LiHf5 (P-62m)

This crystal was built from ScHf5 (P-62m) by replacing Sc by Li.

Method
We optimised the atoms and lattice with plane-wave r2SCAN in VASP, keeping the symmetry. For comparison we relaxed it with PBEsol (VASP) and the machine-learned potential SevenNet-0.

Computing times, on virtual CPUs of a shared server
Method | k-points | One run
r2SCAN (VASP) | 8×8×8 | 36 s on 16 CPUs
PBEsol (VASP) | 8×8×8 | 1.8 min on 1 CPU
rSCAN (VASP) | 8×8×8 | 4.1 min on 1 CPU
SevenNet-0 | n/a | under 1 s on 1 CPU
One run is the wall time to compute the 6-atom cell from scratch, at fixed geometry with those k-points, plus any analysis of its bands, orbitals and charges, which differs between methods.

The density of states is a broadened average over interpolated bands, and can be 20% or more from the value at the Fermi level itself.

Structure
The crystal is hexagonal (P-62m). Its primitive cell in extended XYZ format, in Å:
6
Lattice="5.4675 0 0 -2.7337 4.735 0 0 0 4.9539" pbc="T T T"
Li 0 0 2.477
Hf 3.672 0 0
Hf -1.836 3.18 0
Hf 0.898 1.555 0
Hf 0 3.157 2.477
Hf 2.734 1.578 2.477

Properties
Property | Method and value
Formation energy (eV/atom) | r2SCAN gives 0.202, PBEsol gives 0.175, SevenNet-0 gives 0.140
Volume per atom (Å³) | r2SCAN gives 21.37, PBEsol gives 20.68, SevenNet-0 gives 21.03
Bulk modulus (GPa) | SevenNet-0 gives 93
Density of states at E_F (states/eV per atom) | r2SCAN gives 1.07, PBEsol gives 1.12

It has no band gap in r2SCAN, and the states at the Fermi level are mainly Hf d and Hf p.

Stability
At 0 K, SevenNet-0 finds no imaginary vibration in a supercell of 48 atoms. In r2SCAN it is unstable against its elements.